Relaxed structures from a DFT study of interstitial P in Si3N4 (P31c)

They can include metastable forms and reference structures, such as a clean host or a free molecule. Learned potentials proposed many of the starting structures, and made any amorphous part.

A periodic cell (N48PSi36, charge +1), relaxed in DD-RSH-CAM:
85
Lattice="3.8763 -6.7139 5.6197 -7.7525 0 5.6197 -3.8763 -6.7139 -5.6197" pbc="T T T"
N -3.883 -6.733 -3.977
N -6.329 -6.68 -2.613
N -2.65 -4.602 -2.611
N -2.397 -8.822 -2.529
N -4.995 -9.317 -1.307
N -8.775 -6.418 -1.297
N -5.555 -4.409 -1.277
N -1.181 -2.622 -1.296
N -1.71 -11.16 -1.248
N -3.863 -6.713 -1.181
N -1.033 -6.271 -1.196
Si -5.503 -6.142 -1.187
Si -2.585 -5.541 -1.163
Si -3.537 -8.395 -1.14
Si -1.433 -10.055 0.041
Si -6.164 -9.591 -0.013
Si -7.964 -7.258 -0.024
Si -0.245 -7.152 0.04
Si -5.224 -3.285 0.005
Si -2.317 -2.873 -0.007
N -2.632 -8.833 0.241
N -6.312 -6.767 0.187
N -2.716 -4.544 0.215
N -1.155 -10.803 1.549
N -5.536 -9.022 1.515
N -8.827 -6.942 1.455
N -5.051 -4.105 1.53
N -1.669 -2.322 1.526
Si 0.315 -11.738 1.631
Si -10.302 -7.806 1.57
Si -5.475 -7.278 1.616
N -1.01 -7.025 1.569
N -3.85 -6.707 1.627
Si -3.574 -4.999 1.641
Si -1.639 -0.594 1.637
Si -2.554 -7.832 1.665
N -3.865 -11.195 2.502
N -7.779 -4.526 2.517
N 0.025 -4.445 2.516
Si -4.103 -12.88 2.795
Si -2.308 -10.544 2.834
Si -5.217 -10.173 2.778
Si -7.976 -6.259 2.848
Si -0.207 -6.138 2.833
Si -6.215 -3.874 2.797
Si 1.632 -3.896 2.8
Si -9.105 -3.47 2.8
Si -1.351 -3.447 2.799
N -6.467 -11.373 2.977
N -2.683 -8.86 3.028
N 1.437 -6.669 3.002
N -6.258 -6.603 2.977
N -2.607 -4.612 3.012
N -6.579 -2.177 3.005
P -8.114 -8.757 3.361
N -5.069 -9.325 4.313
N -1.014 -6.4 4.345
N -5.556 -4.398 4.33
Si -6.434 -12.33 4.42
Si -3.568 -8.415 4.449
Si -5.48 -6.119 4.433
Si -2.546 -5.593 4.442
Si -7.447 -1.735 4.432
N -3.861 -6.714 4.451
Si 2.255 -6.183 4.45
N -7.855 -8.912 5.171
N -0.012 -8.95 5.32
N -3.873 -2.241 5.348
Si -6.176 -9.621 5.594
Si -0.231 -7.274 5.622
Si -5.219 -3.297 5.608
N -6.609 -11.277 5.786
N -2.633 -8.842 5.822
N -6.328 -6.772 5.799
N 1.424 -6.776 5.825
N -2.661 -4.566 5.81
N -6.511 -2.142 5.833
N -5.632 -9.044 7.129
N -1.035 -7.029 7.146
N -5.06 -4.203 7.093
Si -5.507 -7.303 7.24
N -3.874 -6.748 7.245
Si -3.547 -5.053 7.222
Si -2.559 -7.866 7.255
N -3.867 -6.742 10.068

A periodic cell (N48PSi36, net moment 1 μB), relaxed in DD-RSH-CAM:
85
Lattice="3.8763 -6.7139 5.6197 -7.7525 0 5.6197 -3.8763 -6.7139 -5.6197" pbc="T T T"
N -3.904 -6.704 -4.003
N -2.761 -8.853 -2.644
N -6.342 -6.666 -2.62
N -2.659 -4.601 -2.606
N -1.71 -11.133 -1.27
N -5.05 -9.329 -1.284
N -8.775 -6.425 -1.283
N -5.568 -4.398 -1.286
N -1.178 -2.63 -1.287
Si -3.589 -8.401 -1.189
N -3.891 -6.704 -1.183
N -1.049 -6.309 -1.19
Si -5.521 -6.132 -1.191
Si -2.594 -5.557 -1.166
Si -1.409 -10.026 0.012
Si -6.182 -9.594 0.002
Si -7.98 -7.261 0.005
Si -0.228 -7.181 0.032
Si -5.219 -3.282 0
Si -2.318 -2.874 -0.005
N -2.617 -8.81 0.184
N -6.325 -6.756 0.188
N -2.716 -4.545 0.208
N -1.162 -10.789 1.533
N -5.514 -9.01 1.509
N -8.839 -6.984 1.489
N -5.047 -4.1 1.526
N -1.692 -2.313 1.526
Si 0.307 -11.728 1.628
Si -10.35 -7.827 1.596
Si -2.547 -7.835 1.628
Si -5.457 -7.263 1.603
N -1 -7.04 1.562
N -3.833 -6.702 1.609
Si -3.567 -4.995 1.639
Si -1.647 -0.581 1.63
N -3.881 -11.182 2.505
N -7.782 -4.564 2.544
N 0.011 -4.478 2.515
Si -4.119 -12.867 2.8
Si -2.317 -10.538 2.816
Si -5.244 -10.155 2.797
Si -0.209 -6.155 2.828
Si -6.219 -3.902 2.8
Si 1.591 -3.821 2.799
Si -9.09 -3.493 2.818
Si -1.335 -3.437 2.802
N -6.197 -6.523 2.947
Si -7.958 -6.337 2.878
N -6.442 -11.418 2.968
N -2.68 -8.851 3.005
N 1.432 -6.689 3.006
N -2.607 -4.606 3.01
N -6.591 -2.191 2.992
P -7.776 -8.791 3.432
N -5.022 -9.345 4.345
N -1.018 -6.405 4.346
N -5.547 -4.387 4.345
Si -6.433 -12.341 4.427
Si -3.546 -8.411 4.439
N -3.846 -6.712 4.449
Si 2.247 -6.16 4.439
Si -5.46 -6.107 4.436
Si -2.543 -5.582 4.441
Si -7.45 -1.733 4.423
N -7.767 -8.933 5.265
N -0.01 -8.948 5.31
N -3.88 -2.237 5.362
Si -6.129 -9.636 5.633
Si -0.232 -7.274 5.621
Si -5.229 -3.279 5.62
N -6.586 -11.288 5.795
N -2.615 -8.83 5.815
N -6.311 -6.771 5.797
N 1.417 -6.76 5.817
N -2.677 -4.569 5.82
N -6.511 -2.12 5.809
N -1.034 -7.033 7.149
N -5.062 -4.164 7.116
N -5.582 -9.054 7.156
Si -5.503 -7.31 7.246
N -3.877 -6.746 7.243
Si -3.564 -5.048 7.233
Si -2.56 -7.867 7.254
N -3.878 -6.738 10.056

A periodic cell (N48PSi36, charge -1), relaxed in DD-RSH-CAM:
85
Lattice="3.8763 -6.7139 5.6197 -7.7525 0 5.6197 -3.8763 -6.7139 -5.6197" pbc="T T T"
N -3.911 -6.763 -3.972
N -2.693 -8.897 -2.598
N -6.336 -6.71 -2.609
N -2.604 -4.66 -2.62
N -1.688 -11.138 -1.269
N -5.028 -9.345 -1.27
N -8.856 -6.469 -1.322
N -5.488 -4.459 -1.322
Si -3.537 -8.458 -1.159
N -3.825 -6.758 -1.188
N -0.987 -6.433 -1.243
Si -5.453 -6.19 -1.206
Si -2.533 -5.627 -1.166
N -1.185 -2.668 -1.241
Si -1.253 -10.021 0.001
Si -6.212 -9.528 0
Si -0.171 -7.333 0.022
Si -2.372 -2.923 0.023
Si -7.954 -7.066 0.064
Si -5.422 -3.38 0.065
N -2.55 -8.842 0.193
N -6.196 -6.905 0.154
N -2.66 -4.621 0.216
P -7.755 -4.49 0.617
N -1.179 -10.843 1.544
N -5.54 -9.052 1.544
N -0.998 -7.044 1.538
N -1.71 -2.351 1.538
Si 0.271 -11.78 1.639
Si -10.34 -7.876 1.649
Si -2.517 -7.869 1.627
Si -5.452 -7.329 1.639
N -8.803 -7.086 1.608
N -3.83 -6.744 1.648
Si -3.527 -5.041 1.649
N -4.981 -4.106 1.609
Si -1.665 -0.623 1.627
N -7.753 -4.493 2.495
N 0.001 -4.492 2.514
N -3.876 -11.207 2.564
Si -4.109 -12.895 2.824
Si -2.298 -10.563 2.823
Si -5.221 -10.16 2.824
Si -7.975 -6.239 2.847
Si -0.234 -6.169 2.822
Si 1.571 -3.858 2.822
Si -6.13 -3.812 2.846
Si -1.334 -3.45 2.822
Si -9.153 -3.426 2.848
N -6.504 -11.323 3.011
N -2.662 -8.87 3.01
N -6.305 -6.663 2.999
N 1.41 -6.67 3.023
N -2.59 -4.624 3.022
N -6.595 -2.154 2.998
N -5.035 -9.261 4.298
N -1.034 -6.421 4.349
Si -6.497 -12.348 4.413
Si -3.554 -8.365 4.413
N -3.877 -6.672 4.431
N -5.579 -4.377 4.377
Si 2.211 -6.158 4.462
Si -5.503 -6.119 4.454
Si -2.548 -5.574 4.462
Si -7.468 -1.73 4.453
N -7.646 -9.002 5.368
N -0.081 -9.042 5.367
N -3.899 -2.147 5.367
Si -0.284 -7.355 5.62
Si -5.206 -3.222 5.641
Si -5.999 -9.747 5.687
N -6.745 -11.348 5.773
N -2.561 -8.649 5.772
N 1.385 -6.821 5.814
N -6.309 -6.732 5.835
N -2.708 -4.527 5.814
N -6.532 -2.122 5.835
N -5.595 -8.998 7.23
N -1.033 -7.01 7.164
Si -3.569 -4.984 7.247
N -5.043 -4.081 7.157
Si -2.57 -7.796 7.258
Si -5.512 -7.273 7.269
N -3.886 -6.683 7.268
N -3.925 -6.76 10.051

A periodic cell (N48PSi36, charge -2, net moment 1 μB), relaxed in DD-RSH-CAM:
85
Lattice="3.8763 -6.7139 5.6197 -7.7525 0 5.6197 -3.8763 -6.7139 -5.6197" pbc="T T T"
N -3.916 -6.766 -3.963
N -2.683 -8.896 -2.602
N -6.348 -6.717 -2.604
N -2.597 -4.666 -2.611
N -8.919 -6.554 -1.371
N -5.381 -4.471 -1.372
N -1.694 -11.142 -1.273
N -5.023 -9.348 -1.273
Si -3.526 -8.466 -1.158
N -3.82 -6.775 -1.183
N -1.012 -6.492 -1.229
Si -5.44 -6.192 -1.213
Si -2.533 -5.639 -1.159
N -1.224 -2.616 -1.229
Si -1.239 -10.03 0.001
Si -6.213 -9.51 0.001
Si -0.164 -7.361 0.02
Si -2.401 -2.915 0.02
Si -7.952 -6.977 0.055
Si -5.498 -3.423 0.055
N -2.545 -8.855 0.198
N -6.178 -6.886 0.162
N -2.666 -4.622 0.22
P -7.754 -4.492 0.239
N -1.18 -10.855 1.536
N -5.528 -9.047 1.537
N -0.992 -7.057 1.54
N -1.724 -2.351 1.54
Si -10.322 -7.86 1.649
Si -2.514 -7.875 1.63
N -8.8 -7.04 1.61
Si -3.549 -5.034 1.649
N -5.022 -4.126 1.61
Si -1.672 -0.624 1.63
Si 0.278 -11.781 1.651
Si -5.454 -7.321 1.651
N -3.824 -6.746 1.657
N 0.001 -4.492 2.51
N -3.876 -11.206 2.563
Si -4.124 -12.899 2.826
Si -2.286 -10.575 2.825
Si -5.217 -10.145 2.826
Si -0.234 -6.173 2.817
N -7.752 -4.493 2.752
Si 1.573 -3.855 2.817
Si -1.337 -3.449 2.817
Si -7.976 -6.197 2.876
Si -6.165 -3.834 2.876
Si -9.115 -3.446 2.876
N -6.505 -11.31 3.016
N -2.651 -8.878 3.016
N -6.302 -6.655 3.009
N 1.406 -6.68 3.019
N -2.596 -4.616 3.018
N -6.603 -2.155 3.009
N -5.079 -9.164 4.248
N -1.035 -6.414 4.346
Si -6.504 -12.358 4.407
Si -3.559 -8.354 4.407
N -3.865 -6.66 4.436
N -5.515 -4.37 4.391
Si 2.199 -6.165 4.462
Si -5.492 -6.113 4.462
Si -2.547 -5.56 4.462
Si -7.478 -1.725 4.461
N -7.625 -9.028 5.381
N -0.114 -9.049 5.38
N -3.888 -2.114 5.381
Si -0.299 -7.364 5.62
Si -5.185 -3.201 5.64
Si -5.928 -9.789 5.675
N -6.737 -11.372 5.782
N -2.588 -8.646 5.781
N 1.371 -6.821 5.818
N -6.307 -6.737 5.84
N -2.701 -4.515 5.818
N -6.53 -2.117 5.84
N -5.557 -9.025 7.23
N -1.043 -7.003 7.157
Si -3.565 -4.978 7.249
N -5.035 -4.07 7.16
Si -2.574 -7.801 7.27
Si -5.507 -7.296 7.269
N -3.887 -6.677 7.277
N -3.942 -6.756 10.056

A periodic cell (N48PSi36, charge -3), relaxed in DD-RSH-CAM:
85
Lattice="3.8763 -6.7139 5.6197 -7.7525 0 5.6197 -3.8763 -6.7139 -5.6197" pbc="T T T"
N -3.884 -6.72 -3.973
N -2.702 -8.874 -2.583
N -6.317 -6.714 -2.588
N -2.568 -4.637 -2.627
N -5.132 -4.288 -1.493
N -8.941 -6.616 -1.354
N -1.708 -11.12 -1.272
N -4.997 -9.389 -1.276
N -1.027 -6.419 -1.261
N -1.209 -2.584 -1.252
Si -3.59 -8.392 -1.165
N -3.889 -6.702 -1.156
Si -2.587 -5.598 -1.171
Si -5.61 -6.066 -1.07
Si -1.346 -9.982 -0.013
Si -6.197 -9.337 0.026
Si -0.221 -7.273 0.003
P -7.149 -5.011 0.039
Si -5.315 -3.38 0.014
Si -2.349 -2.882 0.032
N -6.102 -7.44 0.094
Si -7.916 -7.131 0.055
N -2.606 -8.804 0.204
N -2.66 -4.583 0.227
N -1.156 -10.817 1.478
N -1.013 -7.035 1.546
N -1.675 -2.33 1.549
Si 0.315 -11.734 1.641
Si -2.556 -7.833 1.644
N -8.808 -7.076 1.605
N -5.5 -9.116 1.65
Si -10.329 -7.857 1.658
Si -5.457 -7.394 1.678
N -3.858 -6.705 1.677
Si -3.544 -4.997 1.668
N -4.916 -3.964 1.67
Si -1.64 -0.59 1.665
N 0.008 -4.498 2.494
N -3.818 -11.212 2.577
N -7.734 -4.452 2.685
Si -2.224 -10.533 2.826
Si -7.973 -6.156 2.805
Si -0.236 -6.167 2.833
Si 1.558 -3.834 2.822
Si -1.326 -3.451 2.83
Si -4.077 -12.898 2.897
Si -5.171 -10.209 2.884
Si -6.148 -3.805 2.867
Si -9.089 -3.433 2.855
N -6.491 -11.33 3.045
N -2.684 -8.846 3.017
N -6.312 -6.674 3.007
N 1.413 -6.688 3.025
N -2.57 -4.636 3.03
N -6.602 -2.134 3.031
Si -6.452 -12.356 4.438
N -5.043 -9.282 4.366
N -1.02 -6.399 4.374
Si -5.497 -6.133 4.449
N -5.564 -4.406 4.393
Si -3.545 -8.395 4.464
N -3.864 -6.689 4.468
Si 2.213 -6.145 4.47
Si -2.546 -5.541 4.502
Si -7.465 -1.697 4.474
N -7.736 -8.959 5.328
N -0.033 -8.964 5.399
N -3.976 -2.213 5.36
Si -6.159 -9.622 5.635
Si -0.249 -7.298 5.663
Si -5.244 -3.265 5.659
N -6.561 -11.308 5.816
N -2.575 -8.727 5.828
N -6.321 -6.76 5.833
N 1.408 -6.766 5.844
N -2.695 -4.487 5.833
N -6.572 -2.148 5.868
N -5.556 -9.033 7.174
N -1.022 -6.981 7.186
N -5.047 -4.099 7.186
Si -2.539 -7.804 7.284
Si -5.493 -7.288 7.268
N -3.872 -6.687 7.28
Si -3.536 -4.97 7.25
N -3.926 -6.717 10.093

A periodic cell (N48PSi36, charge -4, net moment 1 μB), relaxed in DD-RSH-CAM:
85
Lattice="3.8763 -6.7139 5.6197 -7.7525 0 5.6197 -3.8763 -6.7139 -5.6197" pbc="T T T"
N -3.884 -6.724 -3.975
N -2.688 -8.885 -2.587
N -6.299 -6.702 -2.554
N -2.55 -4.645 -2.64
N -5.111 -4.28 -1.534
N -8.945 -6.62 -1.353
N -1.71 -11.128 -1.278
N -4.999 -9.389 -1.283
N -1.006 -6.42 -1.26
Si -3.583 -8.396 -1.17
N -3.847 -6.722 -1.182
Si -2.574 -5.605 -1.177
N -1.219 -2.578 -1.249
Si -5.556 -5.998 -0.979
Si -1.333 -9.991 -0.021
Si -6.197 -9.317 0.022
Si -0.21 -7.28 0.002
P -7.267 -4.909 -0.028
Si -5.398 -3.474 0.032
Si -2.369 -2.885 0.035
N -6.097 -7.424 0.115
Si -7.891 -7.098 0.05
N -2.594 -8.819 0.199
N -2.634 -4.59 0.22
N -1.161 -10.824 1.467
N -1 -7.051 1.546
Si 0.305 -11.738 1.647
N -5.503 -9.121 1.648
Si -2.544 -7.852 1.644
N -8.797 -7.068 1.604
Si -3.59 -5.021 1.615
N -1.68 -2.33 1.552
Si -10.322 -7.852 1.662
Si -5.434 -7.399 1.68
N -3.837 -6.736 1.694
N -4.925 -3.947 1.708
Si -1.647 -0.588 1.689
N -3.823 -11.214 2.545
N 0.005 -4.503 2.494
N -7.726 -4.447 2.706
Si -2.23 -10.543 2.817
Si -7.964 -6.151 2.809
Si -0.24 -6.172 2.836
Si 1.557 -3.841 2.817
Si -1.344 -3.462 2.823
Si -4.055 -12.896 2.913
Si -5.168 -10.21 2.881
Si -6.146 -3.791 2.887
Si -9.083 -3.432 2.857
N -6.492 -11.327 3.044
N -2.684 -8.856 3.017
N -6.3 -6.661 2.998
N 1.412 -6.691 3.026
N -2.581 -4.653 3.001
N -6.616 -2.124 3.039
N -5.057 -9.247 4.344
Si -6.45 -12.353 4.439
N -1.023 -6.404 4.376
Si -5.493 -6.127 4.448
N -5.567 -4.4 4.411
Si -3.542 -8.389 4.462
N -3.864 -6.681 4.469
Si 2.207 -6.152 4.479
Si -2.55 -5.535 4.485
Si -7.474 -1.693 4.482
N -7.724 -8.965 5.325
N -0.059 -8.992 5.415
N -3.975 -2.197 5.355
Si -6.142 -9.636 5.629
Si -0.262 -7.328 5.67
Si -5.238 -3.252 5.662
N -6.597 -11.308 5.81
N -2.584 -8.709 5.831
N -6.314 -6.761 5.834
N 1.401 -6.779 5.85
N -2.698 -4.482 5.823
N -6.572 -2.144 5.873
N -5.553 -9.034 7.173
N -1.016 -6.984 7.2
Si -3.531 -4.967 7.244
N -5.043 -4.097 7.184
Si -2.536 -7.803 7.286
Si -5.489 -7.289 7.269
N -3.872 -6.68 7.287
N -3.929 -6.715 10.096

A periodic cell (N48PSi36, charge -5), relaxed in DD-RSH-CAM:
85
Lattice="3.8763 -6.7139 5.6197 -7.7525 0 5.6197 -3.8763 -6.7139 -5.6197" pbc="T T T"
N -3.911 -6.745 -3.982
N -2.579 -4.633 -2.661
N -2.715 -8.893 -2.596
N -6.397 -6.773 -2.615
N -8.975 -6.63 -1.403
N -0.967 -6.451 -1.368
N -1.729 -11.13 -1.291
N -5.016 -9.416 -1.311
N -5.263 -4.277 -1.343
N -1.28 -2.488 -1.272
Si -3.601 -8.405 -1.181
Si -2.486 -5.64 -1.219
N -3.805 -6.72 -1.148
Si -5.321 -5.856 -0.421
Si -0.224 -7.284 -0.082
Si -1.351 -10.022 -0.006
Si -6.19 -9.347 -0.001
Si -7.899 -7.127 -0.009
Si -2.352 -2.89 0.024
Si -5.271 -3.232 0.054
N -2.62 -8.875 0.199
N -6.058 -7.438 0.155
N -2.596 -4.583 0.153
P -7.333 -5.052 0.376
Si -3.825 -5.133 1.349
N -1.177 -10.849 1.515
N -8.837 -7.134 1.546
N -0.994 -7.085 1.496
N -1.687 -2.333 1.52
Si 0.297 -11.772 1.635
N -5.526 -9.192 1.649
Si -10.353 -7.879 1.644
Si -2.514 -7.917 1.649
Si -5.408 -7.48 1.733
N -4.936 -3.763 1.708
Si -1.697 -0.588 1.693
N -3.801 -6.863 1.785
Si -7.865 -6.058 2.538
N -0.025 -4.499 2.461
N -3.849 -11.256 2.656
Si -0.275 -6.164 2.779
Si 1.525 -3.841 2.804
Si -1.423 -3.496 2.782
Si -4.082 -12.965 2.862
Si -2.253 -10.622 2.884
Si -5.2 -10.255 2.894
N -2.655 -4.683 2.911
N -7.733 -4.36 2.932
Si -6.145 -3.715 2.903
Si -9.116 -3.407 2.879
N -6.533 -11.345 3.028
N -2.651 -8.918 3.038
N -6.266 -6.676 2.99
N 1.385 -6.674 2.994
N -6.633 -2.059 3.036
N -1.053 -6.392 4.323
Si -6.474 -12.374 4.417
N -5.051 -9.307 4.356
Si -3.559 -8.399 4.432
Si -5.502 -6.119 4.428
Si 2.185 -6.149 4.446
Si -2.601 -5.522 4.398
N -5.517 -4.39 4.39
N -3.884 -6.704 4.474
Si -7.506 -1.677 4.471
N -7.74 -8.994 5.322
N -3.961 -2.202 5.322
N -0.024 -8.907 5.369
Si -6.163 -9.652 5.634
Si -0.26 -7.239 5.628
Si -5.236 -3.246 5.643
N -6.626 -11.324 5.789
N -2.622 -8.714 5.819
N -6.33 -6.765 5.801
N 1.387 -6.731 5.825
N -2.722 -4.498 5.784
N -6.596 -2.166 5.841
N -1.085 -6.942 7.122
N -5.576 -9.034 7.166
Si -5.528 -7.286 7.242
Si -3.555 -4.966 7.211
N -5.059 -4.083 7.171
Si -2.581 -7.773 7.266
N -3.916 -6.672 7.265
N -3.957 -6.707 10.087

A periodic cell (N48PSi36, net moment 1 μB), relaxed in HSE06:
85
Lattice="3.8763 -6.7139 5.6197 -7.7525 0 5.6197 -3.8763 -6.7139 -5.6197" pbc="T T T"
N -3.894 -6.74 -3.975
N -2.661 -8.861 -2.608
N -6.337 -6.689 -2.603
N -2.614 -4.631 -2.627
N -1.679 -11.108 -1.286
N -5.019 -9.334 -1.282
N -8.825 -6.446 -1.305
N -0.995 -6.406 -1.274
N -5.486 -4.415 -1.318
Si -3.533 -8.433 -1.172
N -3.846 -6.731 -1.182
Si -5.474 -6.153 -1.195
Si -2.544 -5.604 -1.179
N -1.154 -2.656 -1.247
Si -1.259 -9.995 -0.012
Si -6.178 -9.579 -0.014
Si -0.181 -7.303 0.005
Si -7.964 -7.246 -0.016
Si -5.244 -3.291 -0.014
Si -2.319 -2.897 0.017
N -2.562 -8.824 0.188
N -6.272 -6.836 0.163
N -2.666 -4.588 0.203
P -7.877 -4.374 0.596
N -1.181 -10.818 1.534
N -5.553 -9.04 1.524
N -8.778 -7.037 1.532
N -1.01 -7.01 1.52
N -5.009 -4.087 1.538
N -1.7 -2.319 1.535
Si 0.265 -11.753 1.631
Si -10.324 -7.849 1.632
Si -2.526 -7.844 1.615
Si -5.477 -7.313 1.62
N -3.853 -6.726 1.631
Si -3.541 -5.026 1.632
Si -1.649 -0.589 1.633
N -7.763 -4.454 2.441
N -3.876 -11.185 2.542
N 0.002 -4.465 2.485
Si -4.106 -12.873 2.809
Si -2.298 -10.538 2.809
Si -5.23 -10.146 2.813
Si -7.972 -6.224 2.82
Si -0.229 -6.145 2.801
Si -6.118 -3.793 2.819
Si 1.577 -3.835 2.807
Si -9.174 -3.392 2.842
Si -1.338 -3.434 2.809
N -6.499 -11.322 3.005
N -2.65 -8.846 3.006
N -6.314 -6.661 2.99
N 1.414 -6.643 3.025
N -2.614 -4.598 3.013
N -6.559 -2.136 3
N -5.041 -9.256 4.293
N -1.028 -6.403 4.333
N -5.582 -4.388 4.342
Si -6.489 -12.335 4.414
Si -3.552 -8.375 4.406
N -3.871 -6.682 4.43
Si -5.502 -6.129 4.441
Si -2.549 -5.574 4.443
Si -7.447 -1.714 4.442
Si 2.231 -6.122 4.453
N -7.655 -8.972 5.341
N -0.006 -8.964 5.311
N -3.881 -2.229 5.3
Si -0.235 -7.276 5.608
Si -5.221 -3.263 5.623
Si -6.028 -9.711 5.688
N -6.754 -11.327 5.762
N -2.589 -8.752 5.79
N -6.317 -6.701 5.83
N 1.411 -6.749 5.827
N -2.674 -4.555 5.817
N -6.506 -2.112 5.822
N -1.027 -7.005 7.143
N -5.035 -4.09 7.142
N -5.642 -8.959 7.24
Si -2.56 -7.806 7.244
Si -3.557 -4.997 7.241
Si -5.521 -7.245 7.266
N -3.878 -6.696 7.251
N -3.911 -6.748 10.042

A periodic cell (N48PSi36, net moment 1 μB), relaxed in DD-RSH-CAM:
85
Lattice="3.8763 -6.7139 5.6197 -7.7525 0 5.6197 -3.8763 -6.7139 -5.6197" pbc="T T T"
N -3.893 -6.739 -3.98
N -2.674 -8.864 -2.615
N -6.333 -6.68 -2.61
N -2.609 -4.634 -2.633
N -1.678 -11.107 -1.284
N -5.021 -9.334 -1.281
N -8.821 -6.443 -1.301
N -0.997 -6.406 -1.273
N -5.491 -4.412 -1.314
Si -3.536 -8.43 -1.175
N -3.848 -6.729 -1.186
Si -5.475 -6.152 -1.196
Si -2.546 -5.603 -1.183
N -1.156 -2.654 -1.248
Si -1.264 -9.993 -0.009
Si -6.178 -9.58 -0.01
Si -7.964 -7.25 -0.013
Si -0.183 -7.302 0.008
Si -5.239 -3.288 -0.011
Si -2.318 -2.897 0.019
N -2.559 -8.815 0.182
N -6.272 -6.843 0.158
N -2.675 -4.585 0.197
P -7.88 -4.376 0.623
N -1.18 -10.817 1.535
N -5.553 -9.041 1.527
N -8.777 -7.038 1.535
N -1.01 -7.009 1.523
N -5.009 -4.085 1.54
N -1.697 -2.32 1.536
Si 0.266 -11.753 1.626
Si -10.324 -7.848 1.629
Si -2.527 -7.842 1.613
Si -5.477 -7.313 1.617
N -3.854 -6.724 1.627
Si -3.542 -5.026 1.629
Si -1.647 -0.589 1.63
N -7.762 -4.454 2.455
N 0.001 -4.465 2.5
N -3.875 -11.186 2.552
Si -4.105 -12.871 2.811
Si -2.299 -10.539 2.81
Si -5.227 -10.148 2.815
Si -7.972 -6.224 2.823
Si -0.228 -6.144 2.805
Si -6.118 -3.793 2.822
Si 1.575 -3.835 2.81
Si -9.173 -3.393 2.842
Si -1.338 -3.436 2.811
N -6.491 -11.329 2.999
N -2.661 -8.849 3
N -6.312 -6.654 2.985
N 1.417 -6.634 3.018
N -2.606 -4.607 3.007
N -6.566 -2.139 2.995
N -5.038 -9.265 4.299
N -1.027 -6.404 4.336
N -5.58 -4.388 4.343
Si -6.487 -12.333 4.413
Si -3.552 -8.377 4.406
N -3.871 -6.685 4.426
Si -5.501 -6.13 4.438
Si 2.233 -6.122 4.449
Si -2.549 -5.578 4.44
Si -7.447 -1.712 4.438
N -0.004 -8.962 5.325
N -3.881 -2.231 5.315
N -7.662 -8.971 5.354
Si -0.233 -7.276 5.611
Si -5.221 -3.263 5.626
Si -6.038 -9.705 5.688
N -6.757 -11.323 5.758
N -2.581 -8.749 5.785
N 1.416 -6.758 5.82
N -6.315 -6.712 5.824
N -2.685 -4.555 5.81
N -6.499 -2.105 5.815
N -1.025 -7.005 7.146
N -5.036 -4.091 7.144
N -5.64 -8.96 7.24
Si -2.559 -7.806 7.241
N -3.878 -6.696 7.246
Si -3.558 -4.999 7.239
Si -5.519 -7.247 7.263
N -3.908 -6.746 10.038

A periodic cell (N48PSi36, charge +2, atomic moments summing to 0.6 μB), relaxed in r2SCAN:
85
Lattice="3.8763 -6.7139 5.6197 -7.7525 0 5.6197 -3.8763 -6.7139 -5.6197" pbc="T T T"
N -3.883 -6.704 -3.983
N -2.702 -8.859 -2.621
N -6.322 -6.693 -2.598
N -2.624 -4.598 -2.577
N -1.73 -11.13 -1.289
N -5.037 -9.339 -1.293
N -8.797 -6.371 -1.311
N -1.021 -6.437 -1.306
N -5.564 -4.396 -1.281
N -1.157 -2.599 -1.273
Si -3.58 -8.414 -1.19
N -3.875 -6.715 -1.169
Si -5.503 -6.13 -1.176
Si -2.56 -5.597 -1.161
Si -1.444 -10.059 0.029
Si -6.17 -9.592 -0.016
Si -7.982 -7.247 -0.017
Si -0.206 -7.228 -0.023
Si -5.217 -3.273 -0.002
Si -2.3 -2.89 -0.001
N -2.621 -8.83 0.19
N -6.339 -6.719 0.202
N -2.645 -4.584 0.22
N -1.146 -10.791 1.546
N -5.496 -8.999 1.494
N -0.986 -7.102 1.509
N -8.796 -6.994 1.51
N -5.032 -4.092 1.526
N -1.688 -2.313 1.526
Si -10.325 -7.825 1.622
Si -2.562 -7.844 1.624
Si -5.487 -7.256 1.61
N -3.855 -6.703 1.633
Si -3.556 -5 1.639
Si -1.631 -0.586 1.635
Si 0.322 -11.731 1.67
N -3.881 -11.204 2.476
N -7.753 -4.457 2.489
N -0.032 -4.501 2.467
Si -4.076 -12.895 2.79
Si -2.305 -10.543 2.825
Si -5.13 -10.09 2.781
Si -0.226 -6.186 2.799
Si -7.971 -6.138 2.775
Si -6.175 -3.811 2.796
Si 1.519 -3.841 2.774
Si -9.1 -3.438 2.843
Si -1.366 -3.442 2.795
N -2.694 -8.857 3.008
N -6.324 -6.678 3.003
N 1.422 -6.691 3.012
N -2.642 -4.591 3.033
N -6.538 -2.124 3.022
N -6.653 -11.064 3.107
P -7.648 -9.322 3.354
N -1.032 -6.42 4.326
N -5.569 -4.394 4.328
N -4.988 -9.341 4.36
Si 2.232 -6.159 4.445
Si -5.495 -6.122 4.428
Si -2.549 -5.582 4.446
Si -7.435 -1.689 4.44
Si -6.445 -12.298 4.489
Si -3.525 -8.385 4.457
N -3.869 -6.699 4.457
N -7.712 -9.057 5.134
N 0.005 -8.954 5.3
N -3.875 -2.23 5.325
Si -0.222 -7.27 5.607
Si -5.242 -3.259 5.589
Si -6.049 -9.657 5.681
N -2.616 -8.818 5.837
N -6.315 -6.773 5.807
N 1.419 -6.734 5.833
N -6.507 -2.097 5.821
N -6.513 -11.3 5.871
N -2.641 -4.572 5.852
N -1.027 -7.002 7.14
N -5.081 -4.135 7.108
N -5.573 -9.017 7.181
Si -3.596 -5.01 7.207
Si -2.541 -7.833 7.261
Si -5.497 -7.28 7.261
N -3.858 -6.699 7.278
N -3.876 -6.69 10.061
